Relaxed structures: Ba2SrTi3O9

In Ba2SrTi3O9, every Ti atom was replaced by Sn or Hf. Each began in the structure of Ba2SrTi3O9, and the atoms and the lattice relaxed within its symmetry.

Ba2SrTi3O9 (P4mm), relaxed in rSCAN (VASP):
{"group": "P4mm", "cell": {"a": 3.956, "c": 12.049}, "sites": [["Ba", "1b", 0.5, 0.5, 0.1959], ["Ba", "1b", 0.5, 0.5, 0.8576], ["O", "1a", 0, 0, 0.1867], ["O", "1a", 0, 0, 0.5211], ["O", "1a", 0, 0, 0.8489], ["O", "2c", 0, 0.5, 0.0216], ["O", "2c", 0, 0.5, 0.3611], ["O", "2c", 0, 0.5, 0.6811], ["Sr", "1b", 0.5, 0.5, 0.5286], ["Ti", "1a", 0, 0, 0.0316], ["Ti", "1a", 0, 0, 0.3691], ["Ti", "1a", 0, 0, 0.6928]]}

Ba2SrTi3O9 (P4mm), relaxed in PW91 (SIESTA):
{"group": "P4mm", "cell": {"a": 3.976, "c": 12.292}, "sites": [["Ba", "1b", 0.5, 0.5, 0.1975], ["Ba", "1b", 0.5, 0.5, 0.8586], ["O", "1a", 0, 0, 0.1843], ["O", "1a", 0, 0, 0.5202], ["O", "1a", 0, 0, 0.8454], ["O", "2c", 0, 0.5, 0.0208], ["O", "2c", 0, 0.5, 0.3607], ["O", "2c", 0, 0.5, 0.6797], ["Sr", "1b", 0.5, 0.5, 0.5305], ["Ti", "1a", 0, 0, 0.0342], ["Ti", "1a", 0, 0, 0.3726], ["Ti", "1a", 0, 0, 0.6943]]}

Ba2SrSn3O9 (P4/mmm), relaxed in rSCAN (VASP):
{"group": "P4/mmm", "cell": {"a": 4.103, "c": 12.305}, "sites": [["Ba", "2h", 0.5, 0.5, 0.1689], ["O", "1b", 0, 0, 0.5], ["O", "2f", 0, 0.5, 0], ["O", "2g", 0, 0, 0.168], ["O", "4i", 0, 0.5, 0.3387], ["Sn", "1a", 0, 0, 0], ["Sn", "2g", 0, 0, 0.336], ["Sr", "1d", 0.5, 0.5, 0.5]]}

Ba2SrSn3O9 (P4/mmm), relaxed in PW91 (SIESTA):
{"group": "P4/mmm", "cell": {"a": 4.183, "c": 12.548}, "sites": [["Ba", "2h", 0.5, 0.5, 0.1689], ["O", "1b", 0, 0, 0.5], ["O", "2f", 0, 0.5, 0], ["O", "2g", 0, 0, 0.168], ["O", "4i", 0, 0.5, 0.3392], ["Sn", "1a", 0, 0, 0], ["Sn", "2g", 0, 0, 0.3359], ["Sr", "1d", 0.5, 0.5, 0.5]]}

Ba2SrHf3O9 (P4/mmm), relaxed in rSCAN (VASP):
{"group": "P4/mmm", "cell": {"a": 4.139, "c": 12.418}, "sites": [["Ba", "2h", 0.5, 0.5, 0.1683], ["Hf", "1a", 0, 0, 0], ["Hf", "2g", 0, 0, 0.3361], ["O", "1b", 0, 0, 0.5], ["O", "2f", 0, 0.5, 0], ["O", "2g", 0, 0, 0.1677], ["O", "4i", 0, 0.5, 0.3383], ["Sr", "1d", 0.5, 0.5, 0.5]]}

Ba2SrHf3O9 (P4/mmm), relaxed in PW91 (SIESTA):
{"group": "P4/mmm", "cell": {"a": 4.181, "c": 12.548}, "sites": [["Ba", "2h", 0.5, 0.5, 0.1682], ["Hf", "1a", 0, 0, 0], ["Hf", "2g", 0, 0, 0.3361], ["O", "1b", 0, 0, 0.5], ["O", "2f", 0, 0.5, 0], ["O", "2g", 0, 0, 0.1678], ["O", "4i", 0, 0.5, 0.3382], ["Sr", "1d", 0.5, 0.5, 0.5]]}

Ba2SrHf3O9 (P4mm), held on the lattice of Ba2SrTi3O9, relaxed in PBE (ABINIT):
{"group": "P4mm", "cell": {"a": 3.966, "c": 12.398}, "sites": [["Ba", "1b", 0.5, 0.5, 0.1927], ["Ba", "1b", 0.5, 0.5, 0.8552], ["Hf", "1a", 0, 0, 0.024], ["Hf", "1a", 0, 0, 0.3602], ["Hf", "1a", 0, 0, 0.6877], ["O", "1a", 0, 0, 0.1919], ["O", "1a", 0, 0, 0.524], ["O", "1a", 0, 0, 0.8561], ["O", "2c", 0, 0.5, 0.024], ["O", "2c", 0, 0.5, 0.3635], ["O", "2c", 0, 0.5, 0.6846], ["Sr", "1b", 0.5, 0.5, 0.5239]]}

Ba2SrHf3O9 (P4mm), held on the lattice of Ba2SrTi3O9, relaxed in rSCAN (VASP):
{"group": "P4mm", "cell": {"a": 3.956, "c": 12.044}, "sites": [["Ba", "1b", 0.5, 0.5, 0.1927], ["Ba", "1b", 0.5, 0.5, 0.8552], ["Hf", "1a", 0, 0, 0.0239], ["Hf", "1a", 0, 0, 0.3598], ["Hf", "1a", 0, 0, 0.6881], ["O", "1a", 0, 0, 0.1917], ["O", "1a", 0, 0, 0.524], ["O", "1a", 0, 0, 0.8563], ["O", "2c", 0, 0.5, 0.024], ["O", "2c", 0, 0.5, 0.3634], ["O", "2c", 0, 0.5, 0.6847], ["Sr", "1b", 0.5, 0.5, 0.5239]]}
